Relaxed structures: MgCd2O3

Films of MgCd2O3 with (100) faces were cut to different thicknesses. Each has the bulk's composition, and bare surfaces. Indices refer to the conventional cell of the ordered crystal (Cmc21). The in-plane lattice was held at the bulk's, and all atoms relaxed.

MgCd2O3 (Cmc21), relaxed in HSE06:
{"group": "Cmc2_1", "cell": {"a": 10.533, "b": 6.067, "c": 5.483}, "sites": [["Cd", "8b", 0.1627, 0.3276, 0.5086], ["Mg", "4a", 0, 0.1609, 0.0013], ["O", "4a", 0, 0.1376, 0.6423], ["O", "8b", 0.1538, 0.3212, 0.103]]}

MgCd2O3 (Cmc21), relaxed in r2SCAN:
{"group": "Cmc2_1", "cell": {"a": 10.557, "b": 6.085, "c": 5.444}, "sites": [["Cd", "8b", 0.1628, 0.3278, 0.5111], ["Mg", "4a", 0, 0.1607, 0.0015], ["O", "4a", 0, 0.1366, 0.6412], ["O", "8b", 0.1534, 0.3208, 0.101]]}

MgCd2O3 (Cmc21), relaxed in r2SCAN+D3(BJ):
{"group": "Cmc2_1", "cell": {"a": 10.536, "b": 6.074, "c": 5.402}, "sites": [["Cd", "8b", 0.1628, 0.3277, 0.5124], ["Mg", "4a", 0, 0.1609, 0.0019], ["O", "4a", 0, 0.1363, 0.6403], ["O", "8b", 0.1534, 0.3208, 0.0999]]}

The (100) surface of MgCd2O3 (Cmc21), 5.3 Å film, relaxed in HSE06:
12
Lattice="5.4775 0 0 0 6.072 0 0 0 16.4262" pbc="T T F"
Cd 5.448 0.923 6.643
O 3.348 1.087 6.6
O 0.61 4.985 6.6
Cd 2.709 5.149 6.643
Mg 2.78 2.066 8.213
O 0.808 2.19 8.213
O 3.547 3.882 8.213
Mg 0.041 4.006 8.213
Cd 5.448 0.923 9.784
O 3.348 1.087 9.827
O 0.61 4.985 9.827
Cd 2.709 5.149 9.784

The (100) surface of MgCd2O3 (Cmc21), 5.3 Å film, relaxed in PBEsol:
12
Lattice="5.4642 0 0 0 6.0612 0 0 0 16.4262" pbc="T T F"
O 3.339 1.11 6.577
O 0.607 4.951 6.577
Cd 5.43 0.892 6.67
Cd 2.698 5.169 6.67
Mg 2.779 2.066 8.213
O 0.811 2.181 8.213
O 3.543 3.88 8.213
Mg 0.047 3.996 8.213
Cd 5.43 0.892 9.757
O 3.339 1.11 9.85
O 0.607 4.951 9.85
Cd 2.698 5.169 9.757

The (100) surface of MgCd2O3 (Cmc21), 5.3 Å film, relaxed in r2SCAN:
12
Lattice="5.4528 0 0 0 6.0809 0 0 0 16.4262" pbc="T T F"
Cd 5.433 0.924 6.646
O 3.321 1.1 6.591
O 0.595 4.981 6.591
Cd 2.706 5.157 6.646
Mg 2.77 2.069 8.213
O 0.807 2.203 8.213
O 3.533 3.878 8.213
Mg 0.043 4.012 8.213
Cd 5.433 0.924 9.78
O 3.321 1.1 9.835
O 0.595 4.981 9.835
Cd 2.706 5.157 9.78

The (100) surface of MgCd2O3 (Cmc21), 5.3 Å film, relaxed in r2SCAN+D3(BJ):
12
Lattice="5.4205 0 0 0 6.0665 0 0 0 16.4262" pbc="T T F"
Cd 5.408 0.929 6.638
O 3.294 1.1 6.584
O 0.584 4.967 6.584
Cd 2.698 5.137 6.638
Mg 2.756 2.06 8.213
O 0.798 2.199 8.213
O 3.509 3.867 8.213
Mg 0.046 4.007 8.213
Cd 5.408 0.929 9.788
O 3.294 1.1 9.842
O 0.584 4.967 9.842
Cd 2.698 5.137 9.788

The (100) surface of MgCd2O3 (Cmc21), 10.5 Å film, relaxed in HSE06:
24
Lattice="5.4775 0 0 0 6.072 0 0 0 21.6823" pbc="T T F"
O 3.335 1.082 6.59
O 0.596 4.99 6.59
Cd 5.431 0.92 6.672
Cd 2.692 5.152 6.672
Mg 2.761 2.067 8.168
O 0.794 2.197 8.207
O 3.533 3.875 8.207
Mg 0.022 4.005 8.168
O 3.316 1.091 9.815
O 0.577 4.981 9.815
Cd 0.067 1.046 9.942
Cd 2.805 5.027 9.942
Cd 2.805 1.991 11.74
Cd 0.067 4.082 11.74
O 0.577 1.945 11.868
O 3.316 4.127 11.868
O 3.533 0.839 13.476
Mg 0.022 0.969 13.515
Mg 2.761 5.103 13.515
O 0.794 5.233 13.476
Cd 2.692 2.116 15.011
Cd 5.431 3.956 15.011
O 0.596 1.954 15.093
O 3.335 4.118 15.093

The (100) surface of MgCd2O3 (Cmc21), 10.5 Å film, relaxed in PBEsol:
24
Lattice="5.4642 0 0 0 6.0612 0 0 0 21.6823" pbc="T T F"
O 3.322 1.105 6.569
O 0.589 4.956 6.569
Cd 5.407 0.887 6.717
Cd 2.675 5.174 6.717
Mg 2.754 2.064 8.171
O 0.79 2.189 8.22
O 3.522 3.872 8.22
Mg 0.022 3.997 8.171
O 3.317 1.086 9.814
O 0.585 4.976 9.814
Cd 0.075 1.041 9.953
Cd 2.807 5.02 9.953
Cd 2.807 1.989 11.729
Cd 0.075 4.072 11.729
O 0.585 1.945 11.868
O 3.317 4.116 11.868
O 3.522 0.841 13.462
Mg 0.022 0.967 13.511
Mg 2.754 5.094 13.511
O 0.79 5.22 13.462
Cd 2.675 2.144 14.965
Cd 5.407 3.917 14.965
O 0.589 1.926 15.113
O 3.322 4.135 15.113

The (100) surface of MgCd2O3 (Cmc21), 10.5 Å film, relaxed in r2SCAN:
24
Lattice="5.4528 0 0 0 6.0809 0 0 0 21.6823" pbc="T T F"
O 3.307 1.097 6.574
O 0.581 4.984 6.574
Cd 5.414 0.918 6.676
Cd 2.688 5.163 6.676
Mg 2.749 2.071 8.162
O 0.79 2.207 8.209
O 3.516 3.874 8.209
Mg 0.023 4.01 8.162
O 3.295 1.093 9.804
O 0.569 4.988 9.804
Cd 0.077 1.047 9.945
Cd 2.803 5.034 9.945
Cd 2.803 1.993 11.737
Cd 0.077 4.088 11.737
O 0.569 1.947 11.878
O 3.295 4.134 11.878
O 3.516 0.833 13.473
Mg 0.023 0.97 13.52
Mg 2.749 5.111 13.52
O 0.79 5.248 13.473
Cd 2.688 2.123 15.007
Cd 5.414 3.958 15.007
O 0.581 1.944 15.109
O 3.307 4.137 15.109

The (100) surface of MgCd2O3 (Cmc21), 10.5 Å film, relaxed in r2SCAN+D3(BJ):
24
Lattice="5.4205 0 0 0 6.0665 0 0 0 21.6823" pbc="T T F"
O 3.28 1.098 6.568
O 0.569 4.968 6.568
Cd 5.388 0.921 6.673
Cd 2.678 5.146 6.673
Mg 2.735 2.063 8.164
O 0.782 2.203 8.214
O 3.492 3.863 8.214
Mg 0.024 4.003 8.164
O 3.272 1.09 9.803
O 0.562 4.976 9.803
Cd 0.083 1.047 9.948
Cd 2.793 5.02 9.948
Cd 2.793 1.987 11.734
Cd 0.083 4.08 11.734
O 0.562 1.943 11.879
O 3.272 4.123 11.879
O 3.492 0.83 13.469
Mg 0.024 0.97 13.518
Mg 2.735 5.096 13.518
O 0.782 5.236 13.469
Cd 2.678 2.113 15.009
Cd 5.388 3.954 15.009
O 0.569 1.935 15.114
O 3.28 4.132 15.114

The (100) surface of MgCd2O3 (Cmc21), 15.8 Å film, relaxed in HSE06:
36
Lattice="5.4775 0 0 0 6.072 0 0 0 26.9383" pbc="T T F"
O 3.33 1.081 6.586
O 0.591 4.991 6.586
Cd 5.425 0.921 6.664
Cd 2.687 5.151 6.664
Mg 2.755 2.066 8.164
O 0.789 2.198 8.199
O 3.528 3.874 8.199
Mg 0.017 4.006 8.164
O 3.309 1.092 9.814
O 0.57 4.98 9.814
Cd 0.059 1.044 9.93
Cd 2.797 5.028 9.93
Cd 2.801 1.988 11.75
Cd 0.062 4.084 11.75
O 0.575 1.951 11.851
O 3.314 4.121 11.851
O 3.527 0.837 13.469
Mg 0.018 0.976 13.469
Mg 2.757 5.096 13.469
O 0.788 5.235 13.469
O 0.575 1.951 15.087
O 3.314 4.121 15.087
Cd 2.801 1.988 15.189
Cd 0.062 4.084 15.189
Cd 0.059 1.044 17.009
Cd 2.797 5.028 17.009
O 3.309 1.092 17.125
O 0.57 4.98 17.125
O 0.789 2.198 18.74
O 3.528 3.874 18.74
Mg 2.755 2.066 18.774
Mg 0.017 4.006 18.774
Cd 5.425 0.921 20.274
Cd 2.687 5.151 20.274
O 3.33 1.081 20.353
O 0.591 4.991 20.353

The (100) surface of MgCd2O3 (Cmc21), 15.8 Å film, relaxed in PBEsol:
36
Lattice="5.4642 0 0 0 6.0612 0 0 0 26.9383" pbc="T T F"
O 3.314 1.104 6.57
O 0.582 4.957 6.57
Cd 5.401 0.888 6.713
Cd 2.669 5.173 6.713
Mg 2.748 2.062 8.173
O 0.783 2.191 8.216
O 3.516 3.87 8.216
Mg 0.016 3.999 8.173
O 3.307 1.087 9.82
O 0.574 4.974 9.82
Cd 0.064 1.039 9.943
Cd 2.796 5.022 9.943
Cd 2.801 1.985 11.749
Cd 0.069 4.076 11.749
O 0.581 1.952 11.852
O 3.313 4.109 11.852
O 3.514 0.838 13.469
Mg 0.018 0.978 13.469
Mg 2.75 5.083 13.469
O 0.781 5.223 13.469
O 0.581 1.952 15.086
O 3.313 4.109 15.086
Cd 2.801 1.985 15.19
Cd 0.069 4.076 15.19
Cd 0.064 1.039 16.995
Cd 2.796 5.022 16.995
O 3.307 1.087 17.118
O 0.574 4.974 17.118
O 0.783 2.191 18.722
O 3.516 3.87 18.722
Mg 2.748 2.062 18.765
Mg 0.016 3.999 18.765
Cd 5.401 0.888 20.225
Cd 2.669 5.173 20.225
O 3.314 1.104 20.368
O 0.582 4.957 20.368

The (100) surface of MgCd2O3 (Cmc21), 15.8 Å film, relaxed in r2SCAN:
36
Lattice="5.4528 0 0 0 6.0809 0 0 0 26.9383" pbc="T T F"
O 3.302 1.096 6.565
O 0.575 4.985 6.565
Cd 5.409 0.919 6.662
Cd 2.682 5.162 6.662
Mg 2.744 2.07 8.154
O 0.784 2.208 8.196
O 3.511 3.873 8.196
Mg 0.017 4.011 8.154
O 3.286 1.096 9.8
O 0.56 4.985 9.8
Cd 0.068 1.045 9.925
Cd 2.794 5.036 9.925
Cd 2.799 1.991 11.745
Cd 0.073 4.09 11.745
O 0.566 1.952 11.854
O 3.293 4.129 11.854
O 3.509 0.832 13.469
Mg 0.019 0.977 13.469
Mg 2.745 5.104 13.469
O 0.782 5.248 13.469
O 0.566 1.952 15.085
O 3.293 4.129 15.085
Cd 2.799 1.991 15.194
Cd 0.073 4.09 15.194
Cd 0.068 1.045 17.013
Cd 2.794 5.036 17.013
O 3.286 1.096 17.138
O 0.56 4.985 17.138
O 0.784 2.208 18.743
O 3.511 3.873 18.743
Mg 2.744 2.07 18.784
Mg 0.017 4.011 18.784
Cd 5.409 0.919 20.276
Cd 2.682 5.162 20.276
O 3.302 1.096 20.373
O 0.575 4.985 20.373

The (100) surface of MgCd2O3 (Cmc21), 15.8 Å film, relaxed in r2SCAN+D3(BJ):
36
Lattice="5.4205 0 0 0 6.0665 0 0 0 26.9383" pbc="T T F"
O 3.273 1.097 6.567
O 0.563 4.97 6.567
Cd 5.382 0.923 6.666
Cd 2.672 5.144 6.666
Mg 2.729 2.062 8.163
O 0.776 2.204 8.206
O 3.486 3.862 8.206
Mg 0.018 4.004 8.163
O 3.262 1.093 9.806
O 0.552 4.974 9.806
Cd 0.073 1.044 9.934
Cd 2.783 5.022 9.934
Cd 2.789 1.985 11.748
Cd 0.079 4.082 11.748
O 0.56 1.948 11.858
O 3.27 4.118 11.858
O 3.487 0.828 13.469
Mg 0.021 0.975 13.469
Mg 2.732 5.091 13.469
O 0.777 5.238 13.469
O 0.56 1.948 15.08
O 3.27 4.118 15.08
Cd 2.789 1.985 15.19
Cd 0.079 4.082 15.19
Cd 0.073 1.044 17.004
Cd 2.783 5.022 17.004
O 3.262 1.093 17.132
O 0.552 4.974 17.132
O 0.776 2.204 18.732
O 3.486 3.862 18.732
Mg 2.729 2.062 18.775
Mg 0.018 4.004 18.775
Cd 5.382 0.923 20.272
Cd 2.672 5.144 20.272
O 3.273 1.097 20.371
O 0.563 4.97 20.371
